Relaxed structures: MnGa4

One point defect at a time was put into MnGa4: Mn vacancy; Ga-on-Mn antisite. The perfect cell has 30 atoms. Its lattice was held, and the atoms relaxed.

A neutral Mn vacancy in MnGa4 (Im-3m), 30-atom cell, spin-polarized, relaxed in PBEsol (VASP):
{"group": "P-3m1", "cell": {"a": 7.803, "c": 9.557}, "sites": [["Ga", "2c", 0, 0, 0.2365], ["Ga", "2d", "1/3", "2/3", 0.0819], ["Ga", "2d", "1/3", "2/3", 0.5838], ["Ga", "6i", 0.0004, 0.5002, 0.2443], ["Ga", "6i", 0.1608, 0.3216, 0.9206], ["Ga", "6i", 0.1651, 0.3303, 0.4124], ["Mn", "1b", 0, 0, 0.5], ["Mn", "2d", "1/3", "2/3", 0.334], ["Mn", "2d", "1/3", "2/3", 0.8318]]}

A neutral Ga-on-Mn antisite in MnGa4 (Im-3m), 30-atom cell, spin-polarized, relaxed in PBEsol (VASP):
{"group": "P-3m1", "cell": {"a": 7.803, "c": 9.557}, "sites": [["Ga", "1a", 0, 0, 0], ["Ga", "2c", 0, 0, 0.2556], ["Ga", "2d", "1/3", "2/3", 0.082], ["Ga", "2d", "1/3", "2/3", 0.5811], ["Ga", "6i", 0.0019, 0.501, 0.2498], ["Ga", "6i", 0.1662, 0.3324, 0.4151], ["Ga", "6i", 0.1711, 0.3421, 0.9134], ["Mn", "1b", 0, 0, 0.5], ["Mn", "2d", "1/3", "2/3", 0.3336], ["Mn", "2d", "1/3", "2/3", 0.8265]]}
